Computed properties of RbKMgH4 (I4mm)

The starting structure is a calculated one from the Open Quantum Materials Database.

Our DFT code relaxed the cell in HSE06, with our DFT code's soft PAW datasets, plane waves to 420 eV, Gaussian smearing of 0.02 eV. A copy was also relaxed with r2SCAN (our DFT code), the machine-learned potential PET-MAD-S 1.6 and r2SCAN+rVV10 (our DFT code).

Computing times, on virtual CPUs of a shared AMD EPYC server
Method | k-points | One run
HSE06 (our DFT code) | 6×6×6 | 40 s on 2 CPUs
HSE06 (VASP) | 4×4×4 | not given
r2SCAN (our DFT code) | 6×6×6 | 20 s on 1 CPU
r2SCAN+rVV10 (our DFT code) | 6×6×6 | 12 s on 1 CPU
r2SCAN-L (VASP) | 6×6×6 | not given
sX-LDA (VASP) | 4×4×4 | not given
PET-MAD-S 1.6 | n/a | under 1 s on 1 CPU
One run is the wall time to compute the 7-atom cell from scratch, at fixed geometry with those k-points, plus any analysis of its bands, orbitals and charges, which differs between methods. Semilocal runs correct the energies, forces and stresses of HSE06 (VASP) and sX-LDA (VASP) for a coarse k-mesh, and a single run's time leaves them out.

The crystal is tetragonal (I4mm). Its primitive cell in extended XYZ format, in Å:
7
Lattice="0 -4.0893 0 -4.0893 0 0 2.0447 -2.0447 -6.9777" pbc="T T T"
H 0 -4.089 -6.885
H 0 -4.089 -2.9
H -2.045 -4.089 -4.874
H 0 -2.045 -4.874
Mg 0 -4.089 -4.889
K -2.045 -2.045 -2.973
Rb -2.045 -2.045 -6.952

At 0 K, PBEsol in our DFT code finds no imaginary vibration at the zone centre.

Band gap (eV): HSE06 gives 4.36, r2SCAN gives 3.88, r2SCAN+rVV10 gives 3.86
Formation energy (eV/atom): HSE06 gives −0.272, r2SCAN gives −0.336, PET-MAD-S 1.6 gives −0.320, r2SCAN+rVV10 gives −0.358
Volume per atom (Å³): HSE06 gives 16.67, r2SCAN gives 16.54, PET-MAD-S 1.6 gives 16.30, r2SCAN+rVV10 gives 16.22
Bulk modulus (GPa): PET-MAD-S 1.6 gives 22
Harmonic-mean electron mass (m_e): r2SCAN gives 0.471, r2SCAN+rVV10 gives 0.468
Shear modulus (GPa): PET-MAD-S 1.6 gives 19
Debye temperature from elasticity (K): PET-MAD-S 1.6 gives 381

In HSE06 the gap is indirect.